Orthorhombic NbS2F from first principles

NbS2F was modelled from NbO2F (Amm2) by replacing O by S.

Structure relaxed by PBEsol in the program GPAW. Also run on that structure: r2SCAN (VASP). Relaxed separately: the machine-learned potential SevenNet-0.

Computing times, on virtual CPUs of a shared server
Method | k-points | One run
PBEsol (GPAW) | 7×5×5 | 3.6 min on 2 CPUs
r2SCAN (VASP) | 7×5×5 | not given
SevenNet-0 | n/a | under 1 s on 1 CPU
One run is the wall time to compute the 8-atom cell from scratch, at fixed geometry with those k-points, plus any analysis of its bands, orbitals and charges, which differs between methods.

A machine-learned potential finds that this structure, once disturbed, distorts and gains at least 46 meV per atom. The formation energy's elemental references include the S8 molecule.

data_NbS2F
_symmetry_space_group_name_H-M 'Amm2'
_symmetry_Int_Tables_number 38
_cell_length_a 4.086
_cell_length_b 9.41
_cell_length_c 9.905
_cell_angle_alpha 90
_cell_angle_beta 90
_cell_angle_gamma 90
loop_
_atom_site_label
_atom_site_fract_x
_atom_site_fract_y
_atom_site_fract_z
S1 0.5 0 0.0697
S2 0 0 0.7333
S3 0 0.2448 0.4923
F1 0.5 0 0.4816
F2 0 0 0.293
Nb1 0 0 0.4806
Nb2 0 0 0.9571

At 0 K, SevenNet-0 finds it unstable, with imaginary vibration at the zone centre (down to 162i cm⁻¹).

Band gap (eV): PBEsol gives 0.02, r2SCAN gives 0.20
Formation energy (eV/atom): PBEsol gives −1.293, SevenNet-0 gives −1.311
Volume per atom (Å³): PBEsol gives 23.80, SevenNet-0 gives 25.19

The PBEsol gap is so narrow that the bands may be crossed or inverted.